Relaxed structures: AlIn3NSb3

In strained AlIn3NSb3, one N atom in 4 was replaced by C, Si or Se. All runs used one cell of 32 atoms, in which the atoms and the lattice normal to the strained plane relaxed.

AlIn3NSb3 (R3m), under +1.2% of biaxial strain in the (0001) plane (on the ordered crystal's own axes), relaxed in PBEsol:
{"group": "R3m", "cell": {"a": 8.587, "c": 10.313}, "sites": [["Al", "3a", 0, 0, 0.1835], ["In", "9b", 0.1856, 0.3712, 0.6063], ["N", "3a", 0, 0, 0.0002], ["Sb", "9b", 0.0374, 0.5187, 0.9991]]}

C substituting for N in AlIn3NSb3 (R3m), under +1.2% of biaxial strain in the (0001) plane (on the ordered crystal's own axes), 1 in 4, relaxed in PBEsol:
{"group": "R3m", "cell": {"a": 17.173, "c": 10.324}, "sites": [["Al", "3a", 0, 0, 0.198], ["Al", "9b", 0.1668, 0.3335, 0.5179], ["C", "3a", 0, 0, 0.0047], ["In", "9b", 0.072, 0.144, 0.9401], ["In", "9b", 0.1863, 0.0932, 0.6073], ["In", "18c", 0.0203, 0.2601, 0.2687], ["N", "9b", 0.0004, 0.5002, 0.0012], ["Sb", "9b", 0.0929, 0.1858, 0.6678], ["Sb", "9b", 0.153, 0.0765, 0.3359], ["Sb", "18c", 0.0908, 0.4084, 0.6623]]}

Si substituting for N in AlIn3NSb3 (R3m), under +1.2% of biaxial strain in the (0001) plane (on the ordered crystal's own axes), 1 in 4, relaxed in PBEsol:
{"group": "R3m", "cell": {"a": 17.173, "c": 10.5}, "sites": [["Al", "3a", 0, 0, 0.2441], ["Al", "9b", 0.1667, 0.3334, 0.5171], ["In", "9b", 0.0838, 0.1676, 0.9266], ["In", "9b", 0.1885, 0.0943, 0.6076], ["In", "18c", 0.0227, 0.2616, 0.2657], ["N", "9b", 0.0007, 0.5003, 0.0036], ["Sb", "9b", 0.0923, 0.1845, 0.6592], ["Sb", "9b", 0.1633, 0.0817, 0.3428], ["Sb", "18c", 0.0865, 0.4024, 0.6643], ["Si", "3a", 0, 0, 0.0055]]}

Se substituting for N in AlIn3NSb3 (R3m), under +1.2% of biaxial strain in the (0001) plane (on the ordered crystal's own axes), 1 in 4, relaxed in PBEsol:
{"group": "R3m", "cell": {"a": 17.173, "c": 10.553}, "sites": [["Al", "3a", 0, 0, 0.7556], ["Al", "9b", 0.0007, 0.5003, 0.8172], ["In", "9b", 0.0935, 0.1871, 0.3963], ["In", "9b", 0.1852, 0.0926, 0.0795], ["In", "18c", 0.0925, 0.4029, 0.3971], ["N", "9b", 0.0012, 0.5006, 0.9965], ["Sb", "9b", 0.0819, 0.1638, 0.6617], ["Sb", "9b", 0.1833, 0.0916, 0.3447], ["Sb", "18c", 0.0213, 0.2659, 0.9962], ["Se", "3a", 0, 0, 0.9967]]}
